Relaxed structures: Co3PtNi2

A uniaxial stress strained Co3PtNi2 along [010]. Positive strain is tensile. Indices refer to the conventional cell of the ordered crystal (P2/m). On the tetragonal axes of the simpler crystal in which Ni and Pt aren't told apart, [010] is of the type <100>. The atoms and the rest of the lattice relaxed, so that the only stress is the imposed one.

Co3PtNi2 (P2/m), +0.75% uniaxial strain along [010], spin-polarized, relaxed in PBEsol:
{"group": "P2/m", "cell": {"a": 4.362, "b": 2.563, "c": 6.117, "beta": 90.57}, "sites": [["Co", "1f", 0, 0.5, 0.5], ["Co", "2n", 0.3297, 0.5, 0.8448], ["Ni", "2m", 0.1583, 0, 0.1626], ["Pt", "1g", 0.5, 0, 0.5]]}

Co3PtNi2 (P2/m), +0.75% uniaxial strain along [010], spin-polarized, relaxed in r2SCAN:
{"group": "P2/m", "cell": {"a": 4.433, "b": 2.569, "c": 6.173, "beta": 91.44}, "sites": [["Co", "1f", 0, 0.5, 0.5], ["Co", "2n", 0.3306, 0.5, 0.8449], ["Ni", "2m", 0.1581, 0, 0.1619], ["Pt", "1g", 0.5, 0, 0.5]]}

Co3PtNi2 (P2/m), +1.5% uniaxial strain along [010], spin-polarized, relaxed in PBEsol:
{"group": "P2/m", "cell": {"a": 4.352, "b": 2.582, "c": 6.107, "beta": 90.37}, "sites": [["Co", "1f", 0, 0.5, 0.5], ["Co", "2n", 0.3296, 0.5, 0.8449], ["Ni", "2m", 0.1583, 0, 0.1626], ["Pt", "1g", 0.5, 0, 0.5]]}

Co3PtNi2 (P2/m), +1.5% uniaxial strain along [010], spin-polarized, relaxed in r2SCAN:
{"group": "P2/m", "cell": {"a": 4.422, "b": 2.588, "c": 6.165, "beta": 91.24}, "sites": [["Co", "1f", 0, 0.5, 0.5], ["Co", "2n", 0.3305, 0.5, 0.8449], ["Ni", "2m", 0.1582, 0, 0.162], ["Pt", "1g", 0.5, 0, 0.5]]}

Co3PtNi2 (P2/m), +2.25% uniaxial strain along [010], spin-polarized, relaxed in PBEsol:
{"group": "P2/m", "cell": {"a": 4.34, "b": 2.601, "c": 6.098, "beta": 90.15}, "sites": [["Co", "1f", 0, 0.5, 0.5], ["Co", "2n", 0.3294, 0.5, 0.845], ["Ni", "2m", 0.1584, 0, 0.1627], ["Pt", "1g", 0.5, 0, 0.5]]}

Co3PtNi2 (P2/m), +2.25% uniaxial strain along [010], spin-polarized, relaxed in r2SCAN:
{"group": "P2/m", "cell": {"a": 4.41, "b": 2.607, "c": 6.157, "beta": 91.04}, "sites": [["Co", "1f", 0, 0.5, 0.5], ["Co", "2n", 0.3305, 0.5, 0.845], ["Ni", "2m", 0.1582, 0, 0.1621], ["Pt", "1g", 0.5, 0, 0.5]]}

Co3PtNi2 (P2/m), +2.25% uniaxial strain along [010], other dimensions held, spin-polarized, relaxed in PBEsol:
{"group": "P2/m", "cell": {"a": 4.373, "b": 2.601, "c": 6.126, "beta": 90.77}, "sites": [["Co", "1f", 0, 0.5, 0.5], ["Co", "2n", 0.3294, 0.5, 0.8445], ["Ni", "2m", 0.1585, 0, 0.1623], ["Pt", "1g", 0.5, 0, 0.5]]}

Co3PtNi2 (P2/m), +2.25% uniaxial strain along [010], other dimensions held, spin-polarized, relaxed in r2SCAN:
{"group": "P2/m", "cell": {"a": 4.444, "b": 2.607, "c": 6.18, "beta": 91.63}, "sites": [["Co", "1f", 0, 0.5, 0.5], ["Co", "2n", 0.3303, 0.5, 0.8445], ["Ni", "2m", 0.1584, 0, 0.1617], ["Pt", "1g", 0.5, 0, 0.5]]}
